Magnetic moments of KNi4Sn2 (I4/mcm)

The starting structure is that of KAu4Sn2 (I-4c2), with Au replaced by Ni.

Method
VASP relaxed the atoms and the lattice in PBE, with PBE PAW potentials (K_sv, Ni_pv, Sn_d), a 520 eV cutoff, Gaussian smearing of 0.1 eV and 5×5×5 k-points along the computed cell's own vectors. The spins are collinear and spin–orbit coupling is left out, so no moment has an orbital part. An atom's moment is the part within a sphere round it, so the atoms' moments needn't add up to the cell's.

Computing times, on virtual CPUs of a shared Intel Xeon server
Method | k-points | Work | Runs | Total CPU time
PBE (VASP) | 5×5×5 | 1 cell of 14 atoms, relaxed | 5 | 4.6 h
A total includes any relaxation, mostly from another method's geometry, and further runs for band edges, spin states, other properties or references, whose cells and meshes can differ.

The PBE formation energy is against the pure elements, each relaxed by the same method, and has no fitted corrections. In a test on known compounds, such values lay typically 0.05 eV per atom from measured enthalpies, and over 0.18 in one case of ten. It doesn't show whether the crystal is stable against other compounds.

Structure
The crystal is tetragonal, I4/mcm (No. 140), with a = 7.992 Å, c = 7.670 Å. These and the sites are of the conventional cell, and the computed one has 14 atoms.

Element | Site | Position | Spin moment in PBE (μB)
K | 4a | 0, 0, 1/4 | 0.00
Ni | 16l | 0.1316, 0.3684, 0.1602 | 0.00
Sn | 8h | 0.3363, 0.1637, 0 | 0.00

Results
Net spin moment of the 14-atom cell: PBE gives 0.00 μB
Formation energy: PBE gives −0.087 eV/atom
Volume: PBE gives 17.49 Å³ per atom

In PBE the state given has no atom with a moment of 0.1 μB or more, and no gap or one of under 0.1 eV. Its spins started with sizes of 1.5 μB on Ni. The crystal was first relaxed from a start with parallel spins, and two other patterns of signs were then tried at that geometry. Both ended with much the same moments as the first. An order that wasn't tried may lie lower. The relaxation kept the symmetry of the atoms and their starting spins. Any distortions of under 0.02 Å were then averaged out. The crystal started in the space group I-4c2 and ended in I4/mcm.